Crystal record: Hg4TeS3 (P-43m)

This crystal was built from HgSe (F-43m) by replacing Se by Te, then replacing 75% of the Te by S in an ordered pattern.

We optimised the atoms and lattice with plane-wave PBEsol in VASP, keeping the symmetry. For comparison we relaxed it with the machine-learned potential PET-OMat-S+D3(BJ).

Computing times, on virtual CPUs of a shared server
Method | k-points | One run
PBEsol (VASP) | 4×4×4 | 62 s on 1 CPU
SCAN (VASP) | 4×4×4 | 3.1 min on 1 CPU
PET-OMat-S+D3(BJ) | n/a | under 1 s on 1 CPU
One run is the wall time to compute the 8-atom cell from scratch, at fixed geometry with those k-points, plus any analysis of its bands, orbitals and charges, which differs between methods.

The formation energy's elemental references include the S8 molecule.

{"space_group": "P-43m (No. 215)", "abc_angstrom": [6.049, 6.049, 6.049], "angles": [90, 90, 90], "sites": [["S", "3d", 0, 0, 0.5], ["Te", "1b", 0.5, 0.5, 0.5], ["Hg", "4e", 0.2366, 0.2366, 0.7634]]}

Hg has 3 S at 2.58 and 1 Te at 2.76 Å.

At 0 K, PBEsol finds no imaginary vibration at the zone centre. Its PBEsol energy of mixing from HgTe and HgS in the F-43m structure is +24 meV/atom.

Formation energy (eV/atom): PBEsol gives −0.144, PET-OMat-S+D3(BJ) gives −0.148
Volume per atom (Å³): PBEsol gives 27.66, PET-OMat-S+D3(BJ) gives 28.15
Bulk modulus (GPa): PBEsol gives 54, PET-OMat-S+D3(BJ) gives 50

It has no band gap in PBEsol.